Relaxed structures: Ba2ZrSnO6

In Ba2ZrSnO6, one O atom in 24 was replaced by N, F or Cl. All runs used one cell of 40 atoms, in which the atoms and the lattice relaxed.

N substituting for O in Ba2ZrSnO6 (Fm-3m), 1 in 24, spin-polarized, relaxed in PBE:
{"group": "P4mm", "cell": {"a": 8.407, "c": 8.421}, "sites": [["Ba", "4d", 0.2488, 0.2488, 0.75], ["Ba", "4d", 0.2496, 0.2496, 0.2512], ["N", "1b", 0.5, 0.5, 0.7483], ["O", "1a", 0, 0, 0.2505], ["O", "1a", 0, 0, 0.7497], ["O", "1b", 0.5, 0.5, 0.253], ["O", "2c", 0, 0.5, 0.2489], ["O", "2c", 0, 0.5, 0.7507], ["O", "4e", 0, 0.2491, 0.5001], ["O", "4e", 0, 0.2504, 0.9996], ["O", "4f", 0.2486, 0.5, 0.4967], ["O", "4f", 0.2493, 0.5, 0.0014], ["Sn", "1a", 0, 0, 0.5], ["Sn", "1b", 0.5, 0.5, 0.499], ["Sn", "2c", 0, 0.5, 0.0001], ["Zr", "1a", 0, 0, 0.0006], ["Zr", "1b", 0.5, 0.5, 0.0037], ["Zr", "2c", 0, 0.5, 0.4997]]}

Cl substituting for O in Ba2ZrSnO6 (Fm-3m), 1 in 24, relaxed in PBE:
{"group": "P4mm", "cell": {"a": 8.422, "c": 8.748}, "sites": [["Ba", "4d", 0.2385, 0.2385, 0.7519], ["Ba", "4d", 0.2452, 0.2452, 0.2524], ["Cl", "1b", 0.5, 0.5, 0.7495], ["O", "1a", 0, 0, 0.2491], ["O", "1a", 0, 0, 0.7516], ["O", "1b", 0.5, 0.5, 0.2481], ["O", "2c", 0, 0.5, 0.2518], ["O", "2c", 0, 0.5, 0.7459], ["O", "4e", 0, 0.2475, 0.9978], ["O", "4e", 0, 0.2482, 0.5015], ["O", "4f", 0.2472, 0.5, 0.4897], ["O", "4f", 0.2521, 0.5, 0.0068], ["Sn", "1a", 0, 0, 0.4993], ["Sn", "1b", 0.5, 0.5, 0.4735], ["Sn", "2c", 0, 0.5, 0.0019], ["Zr", "1a", 0, 0, 0.0041], ["Zr", "1b", 0.5, 0.5, 0.0275], ["Zr", "2c", 0, 0.5, 0.4988]]}
